Mg2Hf2Sc (I4/mmm)

This crystal was modelled from Mg2Hf2Ti (I4/mmm) by replacing Ti by Sc.

Method
Structure relaxed by r2SCAN in the program VASP. Relaxed separately: PBEsol (VASP) and the machine-learned potential PET-OMat-S.

Computing times, on virtual CPUs of a shared Intel Xeon server
Method | k-points | One run
r2SCAN (VASP) | 11×11×11 | 2.7 min on 2 CPUs
PBEsol (VASP) | 11×11×11 | 2.6 min on 1 CPU
v2-sregTM (VASP) | 11×11×11 | 4 min on 1 CPU
PET-OMat-S | n/a | under 1 s on 1 CPU
One run is the wall time to compute the 5-atom cell from scratch, at fixed geometry with those k-points, plus any analysis of its bands, orbitals and charges, which differs between methods.

The density of states is a broadened average over interpolated bands, and can be 20% or more from the value at the Fermi level itself.

Structure
data_Mg2Hf2Sc
_symmetry_space_group_name_H-M 'I4/mmm'
_symmetry_Int_Tables_number 139
_cell_length_a 3.156
_cell_length_b 3.156
_cell_length_c 22.282
_cell_angle_alpha 90
_cell_angle_beta 90
_cell_angle_gamma 90
loop_
_atom_site_label
_atom_site_fract_x
_atom_site_fract_y
_atom_site_fract_z
Mg1 0 0 0.2014
Sc1 0 0 0
Hf1 0 0 0.3982

Stability
At 0 K, PET-OMat-S finds no imaginary vibration in a supercell of 80 atoms. In r2SCAN it is unstable against its elements.

Properties
Method | Formation energy (eV/atom) | Volume per atom (Å³) | Bulk modulus (GPa) | Density of states at E_F (states/eV per atom)
r2SCAN | 0.067 | 22.20 | n/a | 0.87
PBEsol | 0.053 | 21.59 | n/a | 0.88
PET-OMat-S | 0.060 | 22.40 | 65 | n/a

It has no band gap in r2SCAN.